Sn2Si2Ge3C (Fmm2)

Sn2Si2Ge3C was modelled from SnSiGe2 (P-4m2; itself made from SiGe by substitution) by replacing 25% of the Ge by C in an ordered pattern.

VASP relaxed the cell in PBE, with PBE PAW potentials (C, Si, Ge_d, Sn_d), a 520 eV cutoff, Gaussian smearing of 0.1 eV. A copy was also relaxed with the machine-learned potential MACE-MPA-0.

Computing times, on virtual CPUs of a shared server
Method | k-points | One run
PBE (VASP) | 7×7×7 | 3.2 min on 2 CPUs
MACE-MPA-0 | n/a | under 1 s on 1 CPU
One run is the wall time to compute the 8-atom cell from scratch, at fixed geometry with those k-points, plus any analysis of its bands, orbitals and charges, which differs between methods.

The density of states is a broadened average over interpolated bands, and can be 20% or more from the value at the Fermi level itself. The formation energy's elemental references include diamond-cubic C.

Method | Formation energy (eV/atom) | Volume per atom (Å³) | Bulk modulus (GPa) | Density of states within 0.4 eV of E_F (states/eV per atom)
PBE | 0.256 | 21.79 | n/a | 0.10
MACE-MPA-0 | 0.233 | 21.42 | 60 | n/a

It has no band gap in PBE.

At 0 K, MACE-MPA-0 finds no imaginary vibration in a supercell of 64 atoms. In PBE it is unstable against its elements.

{"space_group": "Fmm2 (No. 42)", "abc_angstrom": [7.842, 7.982, 11.139], "angles": [90, 90, 90], "sites": [["Si", "8d", 0.2928, 0, 0.2616], ["C", "4a", 0, 0, 0.8579], ["Ge", "4a", 0, 0, 0.3611], ["Ge", "8b", 0.25, 0.25, 0.1409], ["Sn", "8c", 0, 0.2824, 0.488]]}